Relaxed structures: Zr2TaSe6

One point defect at a time was put into a sheet of Zr2TaSe6: Ta vacancy; Zr vacancy; Ta-on-Zr antisite. The perfect cell has 36 atoms. Its lattice was held, and the atoms relaxed.

A sheet of Zr2TaSe6, relaxed in r2SCAN:
36
Lattice="12.8128 0 0 -6.4064 11.0962 0 0 0 16.2604" pbc="T T F"
Se -1.034 1.908 6.537
Se 5.373 1.908 6.537
Se 2.067 3.699 6.537
Se 8.474 3.699 6.537
Se -1.034 5.489 6.537
Se 5.373 5.489 6.537
Se -4.237 7.456 6.537
Se 2.17 7.456 6.537
Se -1.136 9.247 6.537
Se 5.271 9.247 6.537
Se -4.237 11.037 6.537
Se 2.17 11.037 6.537
Zr 0 0 8.13
Zr 6.406 0 8.13
Zr 3.203 1.849 8.13
Zr 9.61 1.849 8.13
Ta 0 3.699 8.13
Ta 6.406 3.699 8.13
Zr -3.203 5.548 8.13
Zr 3.203 5.548 8.13
Zr 0 7.397 8.13
Zr 6.406 7.397 8.13
Ta -3.203 9.247 8.13
Ta 3.203 9.247 8.13
Se 1.034 1.908 9.723
Se 7.44 1.908 9.723
Se -2.067 3.699 9.723
Se 4.339 3.699 9.723
Se 1.034 5.489 9.723
Se 7.44 5.489 9.723
Se -2.17 7.456 9.723
Se 4.237 7.456 9.723
Se -5.271 9.247 9.723
Se 1.136 9.247 9.723
Se -2.17 11.037 9.723
Se 4.237 11.037 9.723

A sheet of Zr2TaSe6, relaxed in PBEsol:
36
Lattice="12.5515 0 0 -6.2758 10.8699 0 0 0 16.2604" pbc="T T F"
Se -1.016 1.864 6.514
Se 5.26 1.864 6.514
Se 2.032 3.623 6.514
Se 8.308 3.623 6.514
Se -1.016 5.383 6.514
Se 5.26 5.383 6.514
Se -4.154 7.299 6.514
Se 2.122 7.299 6.514
Se -1.106 9.058 6.514
Se 5.17 9.058 6.514
Se -4.154 10.818 6.514
Se 2.122 10.818 6.514
Zr 0 0 8.13
Zr 6.276 0 8.13
Zr 3.138 1.812 8.13
Zr 9.414 1.812 8.13
Ta 0 3.623 8.13
Ta 6.276 3.623 8.13
Zr -3.138 5.435 8.13
Zr 3.138 5.435 8.13
Zr 0 7.247 8.13
Zr 6.276 7.247 8.13
Ta -3.138 9.058 8.13
Ta 3.138 9.058 8.13
Se 1.016 1.864 9.746
Se 7.292 1.864 9.746
Se -2.032 3.623 9.746
Se 4.244 3.623 9.746
Se 1.016 5.383 9.746
Se 7.292 5.383 9.746
Se -2.122 7.299 9.746
Se 4.154 7.299 9.746
Se -5.17 9.058 9.746
Se 1.106 9.058 9.746
Se -2.122 10.818 9.746
Se 4.154 10.818 9.746

A neutral Ta vacancy in a sheet of Zr2TaSe6, 36-atom cell, relaxed in r2SCAN:
35
Lattice="12.8128 0 0 -6.4064 11.0962 0 0 0 16.2604" pbc="T T F"
Se 11.699 1.77 6.503
Se 2.228 3.699 6.503
Se 8.46 3.699 6.545
Se -1.114 5.628 6.503
Se 2.176 7.468 6.545
Se -4.23 11.026 6.545
Se 5.395 1.916 6.564
Se 5.395 5.481 6.564
Se -4.241 7.48 6.564
Se 5.253 9.231 6.564
Se -1.154 9.262 6.564
Se 2.165 11.014 6.564
Zr 6.406 0 8.13
Zr 0 0.126 8.13
Zr 3.094 1.912 8.13
Zr 9.719 1.912 8.13
Ta 6.406 3.699 8.13
Zr -3.094 5.485 8.13
Zr 3.094 5.485 8.13
Zr 0 7.271 8.13
Zr 6.406 7.397 8.13
Ta -3.203 9.247 8.13
Ta 3.203 9.247 8.13
Se 7.418 1.916 9.697
Se 4.352 3.699 9.715
Se 7.418 5.481 9.697
Se -2.176 7.468 9.715
Se 4.241 7.48 9.697
Se -5.253 9.231 9.697
Se 1.154 9.262 9.697
Se -2.165 11.014 9.697
Se 4.23 11.026 9.715
Se 1.114 1.77 9.758
Se 10.585 3.699 9.758
Se 1.114 5.628 9.758

A neutral Ta vacancy in a sheet of Zr2TaSe6, 36-atom cell, relaxed in PBEsol:
35
Lattice="12.5515 0 0 -6.2758 10.8699 0 0 0 16.2604" pbc="T T F"
Se 11.473 1.755 6.498
Se 5.276 1.871 6.537
Se 2.157 3.623 6.498
Se 8.292 3.623 6.522
Se 5.276 5.375 6.537
Se -1.078 5.491 6.498
Se -4.155 7.317 6.537
Se 2.13 7.312 6.522
Se 5.155 9.048 6.537
Se -1.121 9.069 6.537
Se -4.146 10.805 6.522
Se 2.12 10.8 6.537
Zr 6.276 0 8.13
Zr 0 0.104 8.13
Zr 3.048 1.864 8.13
Zr 9.504 1.864 8.13
Ta 6.276 3.623 8.13
Zr -3.048 5.383 8.13
Zr 3.048 5.383 8.13
Zr 0 7.143 8.13
Zr 6.276 7.247 8.13
Ta -3.138 9.058 8.13
Ta 3.138 9.058 8.13
Se 7.275 1.871 9.723
Se 4.259 3.623 9.739
Se 7.275 5.375 9.723
Se -2.13 7.312 9.739
Se 4.155 7.317 9.723
Se -5.155 9.048 9.723
Se 1.121 9.069 9.723
Se -2.12 10.8 9.723
Se 4.146 10.805 9.739
Se 1.079 1.755 9.762
Se 10.395 3.623 9.762
Se 1.079 5.491 9.762

A neutral Zr vacancy in a sheet of Zr2TaSe6, 36-atom cell, relaxed in r2SCAN:
35
Lattice="12.8128 0 0 -6.4064 11.0962 0 0 0 16.2604" pbc="T T F"
Se 2.055 3.69 6.545
Se -4.238 7.471 6.545
Se 2.183 11.031 6.545
Se 5.36 1.922 6.573
Se -1.035 1.951 6.563
Se 8.468 3.68 6.573
Se -1.064 5.511 6.559
Se 5.391 5.494 6.573
Se 2.165 7.419 6.559
Se 5.235 9.225 6.563
Se -1.102 9.262 6.559
Se -4.2 11.017 6.563
Zr 3.141 1.813 8.13
Zr 9.672 1.813 8.13
Ta 0 3.502 8.13
Ta 6.406 3.699 8.13
Zr -3.147 5.58 8.13
Zr 3.147 5.58 8.13
Zr 0 7.397 8.13
Zr 6.406 7.47 8.13
Ta -3.374 9.345 8.13
Ta 3.374 9.345 8.13
Zr 0 11.032 8.13
Se 7.453 1.922 9.688
Se 1.035 1.951 9.698
Se -2.055 3.69 9.716
Se 4.344 3.68 9.688
Se 1.064 5.511 9.702
Se 7.421 5.494 9.688
Se -2.165 7.419 9.702
Se 4.238 7.471 9.716
Se -5.235 9.225 9.698
Se 1.102 9.262 9.702
Se -2.183 11.031 9.716
Se 4.2 11.017 9.698

A neutral Zr vacancy in a sheet of Zr2TaSe6, 36-atom cell, relaxed in PBEsol:
35
Lattice="12.5515 0 0 -6.2758 10.8699 0 0 0 16.2604" pbc="T T F"
Se 5.24 1.881 6.545
Se 2.023 3.617 6.522
Se 8.303 3.597 6.545
Se -1.048 5.403 6.529
Se 5.285 5.392 6.545
Se -4.154 7.309 6.522
Se 2.121 7.26 6.529
Se -1.072 9.076 6.529
Se 2.131 10.813 6.522
Se -0.998 1.883 6.554
Se 5.144 9.065 6.554
Se -4.147 10.793 6.554
Zr 3.087 1.783 8.13
Zr 9.464 1.783 8.13
Ta 0 3.448 8.13
Ta 6.276 3.623 8.13
Zr -3.088 5.464 8.13
Zr 3.088 5.464 8.13
Zr 0 7.247 8.13
Zr 6.276 7.305 8.13
Ta -3.289 9.146 8.13
Ta 3.289 9.146 8.13
Zr 0 10.812 8.13
Se 0.998 1.883 9.706
Se 7.312 1.881 9.716
Se -2.023 3.617 9.738
Se 4.249 3.597 9.716
Se 1.048 5.403 9.731
Se 7.267 5.392 9.716
Se -2.121 7.26 9.731
Se 4.154 7.309 9.738
Se -5.144 9.065 9.706
Se 1.072 9.076 9.731
Se -2.131 10.813 9.738
Se 4.147 10.793 9.706

A neutral Ta-on-Zr antisite in a sheet of Zr2TaSe6, 36-atom cell, relaxed in r2SCAN:
36
Lattice="12.8128 0 0 -6.4064 11.0962 0 0 0 16.2604" pbc="T T F"
Se -1.001 1.829 6.528
Se 5.363 1.906 6.549
Se 2.058 3.685 6.538
Se 8.48 3.692 6.549
Se 5.376 5.498 6.549
Se -4.245 7.472 6.538
Se 5.323 9.315 6.528
Se -4.322 11.049 6.528
Se 2.186 11.036 6.538
Se -1.034 5.467 6.556
Se 2.188 7.467 6.556
Se -1.155 9.258 6.556
Ta 0 0 8.13
Zr 3.161 1.825 8.13
Zr 9.652 1.825 8.13
Ta 0 3.603 8.13
Ta 6.406 3.699 8.13
Zr -3.198 5.551 8.13
Zr 3.198 5.551 8.13
Zr 0 7.397 8.13
Zr 6.406 7.446 8.13
Ta -3.286 9.295 8.13
Ta 3.286 9.295 8.13
Zr 0 11.09 8.13
Se 1.001 1.829 9.733
Se 7.45 1.906 9.711
Se -2.058 3.685 9.722
Se 4.332 3.692 9.711
Se 1.034 5.467 9.704
Se 7.437 5.498 9.711
Se -2.188 7.467 9.704
Se 4.245 7.472 9.722
Se -5.323 9.315 9.733
Se 1.155 9.258 9.704
Se -2.186 11.036 9.722
Se 4.322 11.049 9.733

A neutral Ta-on-Zr antisite in a sheet of Zr2TaSe6, 36-atom cell, relaxed in PBEsol:
36
Lattice="12.5515 0 0 -6.2758 10.8699 0 0 0 16.2604" pbc="T T F"
Se -0.983 1.793 6.519
Se 5.249 1.862 6.52
Se 2.026 3.613 6.514
Se 8.314 3.615 6.52
Se -1.014 5.366 6.524
Se 5.264 5.393 6.52
Se -4.159 7.309 6.514
Se 2.136 7.309 6.524
Se -1.122 9.065 6.524
Se 5.215 9.122 6.519
Se -4.232 10.825 6.519
Se 2.134 10.818 6.514
Ta 0 0 8.13
Zr 6.276 0.002 8.13
Zr 3.108 1.795 8.13
Zr 9.443 1.795 8.13
Ta 0 3.576 8.13
Ta 6.276 3.623 8.13
Zr 3.139 5.434 8.13
Zr 9.412 5.434 8.13
Zr 0 7.247 8.13
Zr 6.276 7.281 8.13
Ta -3.179 9.082 8.13
Ta 3.179 9.082 8.13
Se 0.983 1.793 9.742
Se 7.302 1.862 9.74
Se -2.026 3.613 9.746
Se 4.237 3.615 9.74
Se 1.014 5.366 9.737
Se 7.288 5.393 9.74
Se -2.136 7.309 9.737
Se 4.159 7.309 9.746
Se -5.215 9.122 9.742
Se 1.122 9.065 9.737
Se -2.134 10.818 9.746
Se 4.232 10.825 9.742
